Si3Ge2Sn (I-4m2)

The starting structure is that of Ge (Fd-3m), with 1/2 of the Ge replaced by Si and 1/6 of the Ge replaced by Sn in one ordered arrangement.

r2SCAN: meta-GGA DFT (VASP), gave the structure
HSE06: hybrid DFT (VASP), at the r2SCAN geometry

Computing times, on virtual CPUs of a shared Intel Xeon server
Method | k-points | One run
r2SCAN (VASP) | 6×6×6 | not given
OFR2 (VASP) | 6×6×6 | not given
rSCAN (GPAW) | 6×6×6 | 8.8 min on 2 CPUs
B3LYP (VASP) | 4×4×4 | not given
HSE06 (VASP) | 4×4×4 | not given
One run is the wall time to compute the 6-atom cell from scratch, at fixed geometry with those k-points, plus any analysis of its bands, orbitals and charges, which differs between methods.

A mobility here is the drift mobility that phonons alone allow, with no impurities, defects or alloy disorder; a Hall mobility can be 0.6 to 2 times that. It is from the Boltzmann equation at the r2SCAN geometry, with bands fitted to a separate HSE06 run and spin–orbit coupling added. The phonons and couplings are PBEsol's, as the program for them takes no meta-GGA. The phonons are adjusted to match the speeds of sound and zone-centre vibrations of r2SCAN (VASP), and PBEsol's permittivity is lowered by a rule tuned to measured ones. In tests with r2SCAN the mobility was 0.7 to 1.2 times the highest measured one for the purest crystals (Si, Ge, GaAs and InP). Across 33 crystals this ratio was typically 1.3, as it was with PBEsol, and between 0.8 and 5 in four cases out of five. A change of under about 10% can be numerical.

The crystal is tetragonal (I-4m2). Its primitive cell in extended XYZ format, in Å:
6
Lattice="0 -4.0189 0 0 0 4.0189 -8.5727 -2.0095 -2.0095" pbc="T T T"
Si -2.978 -4.019 0
Si -4.286 -2.009 0
Si -5.595 -2.009 2.009
Ge -6.941 -4.019 2.009
Ge -1.632 -4.019 2.009
Sn 0 -2.009 2.009

Method | Band gap (eV) | Formation energy (eV/atom) | Volume per atom (Å³) | Electron mobility at 300 K (mean over directions), in cm²/(V s)
r2SCAN | 0.37 | 0.074 | 23.08 | 660
HSE06 | 0.75 | n/a | n/a | n/a

In r2SCAN the gap is nearly direct; the valence edge is mainly Ge p, Sn p and Si p. With a denser mesh of phonons and another sample of states, r2SCAN gives an electron mobility at 300 K (mean over directions) of 590 cm²/(V s). The hybrid B3LYP in the program VASP disagrees on the band gap, giving 1.35 eV. LDA in the program GPAW disagrees on the band gap, giving 0.09 eV.

At 0 K, r2SCAN finds no imaginary vibration at the zone centre. In r2SCAN it is unstable against its elements.